Computed properties of La2Pd2Cu (Immm)

The starting structure is a calculated one from the Alexandria database (agm005893711).

The geometry is from PBEsol (our DFT code, 420 eV cutoff) under symmetry constraints. Single-point runs followed with the hybrid HSE06 (our DFT code) and the hybrid HISS+SOC (our DFT code). Values from the machine-learned potential PET-OMat-S follow a separate relaxation.

Computing times, on virtual CPUs of a shared AMD EPYC server
Method | k-points | One run
PBEsol (our DFT code) | 11×11×11 | 58 s on 1 CPU
HLE17 (VASP) | 11×11×11 | not given
r2SCAN (our DFT code) | 11×11×11 | 55 s on 1 CPU
HISS+SOC (our DFT code) | 10×10×10 | 4.2 min on 16 CPUs
HSE06 (our DFT code) | 10×10×10 | 52 s on 12 CPUs
PET-OMat-S | n/a | under 1 s on 1 CPU
PBEsol+DMFT (w2dynamics) | 10×10×10 | not given
One run is the wall time to compute the 5-atom cell from scratch, at fixed geometry with those k-points, plus any analysis of its bands, orbitals and charges, which differs between methods. DMFT's k-points and times are for primitive cells, which can have fewer atoms, and one run covers its bands and all the iterations of its loop.

HSE06 tends to make a metal's bands too wide and its moments too large, so a GGA is often nearer to measurement. HISS+SOC tends to make a metal's bands too wide and its moments too large, so a GGA is often nearer to measurement. HISS is a doubly range-separated hybrid on PBE, with exact exchange only at middle range. The density of states is a broadened average over interpolated bands, and can be 20% or more from the value at the Fermi level itself.

Property | Method and value
Formation energy (eV/atom) | PBEsol gives −0.583, PET-OMat-S gives −0.617
Volume per atom (Å³) | PBEsol gives 21.44, PET-OMat-S gives 22.55
Bulk modulus (GPa) | PBEsol gives 89, PET-OMat-S gives 73
Density of states at E_F (states/eV per atom) | PBEsol gives 0.76, HSE06 gives 0.59, HISS+SOC gives 0.58
Shear modulus (GPa) | PBEsol gives 20, PET-OMat-S gives 16
Debye temperature from elasticity (K) | PBEsol gives 187, PET-OMat-S gives 169
Highest phonon at Γ (cm⁻¹) | PBEsol gives 185, PET-OMat-S gives 166

It has no band gap in PBEsol. It has none in HISS+SOC or HSE06 either. HLE17 in the program VASP disagrees on the density of states at E_F, giving 1.51 states/eV per atom. Dynamical mean-field theory (PBEsol+DMFT in w2dynamics; U = 5.1 eV and J = 0.7 eV on Pd d; no 4f states) describes the paramagnet at 600 K. Such results depend on U and J. The paramagnet is a Fermi liquid. It has a mass enhancement of 1.0 and no large unscreened d moment.

At 0 K, PBEsol finds no imaginary vibration at the zone centre.

The crystal is orthorhombic (Immm). Its primitive cell in fractional coordinates:
a, b, c = 5.557, 5.557, 5.557 Å; α, β, γ = 131.82°, 119.81°, 80.56°
Cu 0 0.5 0.5
Pd 0.2508 0 0.2508
Pd 0.7492 0 0.7492
La 0.3066 0.3066 0
La 0.6934 0.6934 0